Relaxed structures: RhSe2

The amount of Sb in RhSe2 was varied, by putting it in place of one Se atom in cells of 24 and 12 atoms. In each cell the atoms and the lattice relaxed.

RhSe2 (Pa-3), relaxed in PBE (GPAW):
{"group": "Pa-3", "cell": {"a": 6.096}, "sites": [["Rh", "4a", 0, 0, 0], ["Se", "8c", 0.1222, 0.6222, 0.8778]]}

Sb substituting for Se in RhSe2 (Pa-3), 6.25% Sb, relaxed in PBE (GPAW):
{"group": "R3", "cell": {"a": 8.68, "c": 21.052}, "sites": [["Rh", "3a", 0, 0, 0.5004], ["Rh", "3a", 0, 0, 0], ["Rh", "9b", 0.006, 0.5034, 0.9993], ["Rh", "9b", 0.1674, 0.8322, 0.8337], ["Sb", "3a", 0, 0, 0.6895], ["Se", "3a", 0, 0, 0.1879], ["Se", "3a", 0, 0, 0.3078], ["Se", "3a", 0, 0, 0.8145], ["Se", "9b", 0.0034, 0.7509, 0.5629], ["Se", "9b", 0.0048, 0.7514, 0.0628], ["Se", "9b", 0.0834, 0.4145, 0.6041], ["Se", "9b", 0.084, 0.4153, 0.1039]]}

Sb substituting for Se in RhSe2 (Pa-3), 12.5% Sb, relaxed in PBE (GPAW):
{"group": "R3", "cell": {"a": 8.732, "c": 10.515}, "sites": [["Rh", "3a", 0, 0, 0.999], ["Rh", "9b", 0.0044, 0.5016, 0.0006], ["Sb", "3a", 0, 0, 0.6244], ["Se", "3a", 0, 0, 0.3763], ["Se", "9b", 0.0043, 0.2544, 0.8745], ["Se", "9b", 0.0825, 0.6677, 0.7916]]}
